Relaxed structures: CuZn2GaSe4

In CuZn2GaSe4, one Cu atom in 4 was replaced by Mg or Hg. All runs used one cell of 32 atoms, in which the atoms and the lattice relaxed.

Mg substituting for Cu in CuZn2GaSe4 (I-42m), 1 in 4, relaxed in PBEsol (VASP):
{"group": "I-4m2", "cell": {"a": 8.014, "c": 22.537}, "sites": [["Cu", "2b", 0, 0, 0.5], ["Cu", "2c", 0, 0.5, 0.25], ["Cu", "2d", 0, 0.5, 0.75], ["Ga", "4e", 0, 0, 0.2486], ["Ga", "4f", 0, 0.5, 0.0037], ["Mg", "2a", 0, 0, 0], ["Se", "8i", 0, 0.2409, 0.438], ["Se", "8i", 0, 0.2529, 0.6903], ["Se", "8i", 0, 0.2556, 0.1887], ["Se", "8i", 0, 0.2605, 0.9343], ["Zn", "16j", 0.2435, 0.2481, 0.3726]]}

Hg substituting for Cu in CuZn2GaSe4 (I-42m), 1 in 4, relaxed in PBEsol (VASP):
{"group": "I-4m2", "cell": {"a": 8.039, "c": 22.522}, "sites": [["Cu", "2b", 0, 0, 0.5], ["Cu", "2c", 0, 0.5, 0.25], ["Cu", "2d", 0, 0.5, 0.75], ["Ga", "4e", 0, 0, 0.2474], ["Ga", "4f", 0, 0.5, 0.0017], ["Hg", "2a", 0, 0, 0], ["Se", "8i", 0, 0.2445, 0.4389], ["Se", "8i", 0, 0.2504, 0.6911], ["Se", "8i", 0, 0.256, 0.1882], ["Se", "8i", 0, 0.2675, 0.9314], ["Zn", "16j", 0.2414, 0.2471, 0.3723]]}
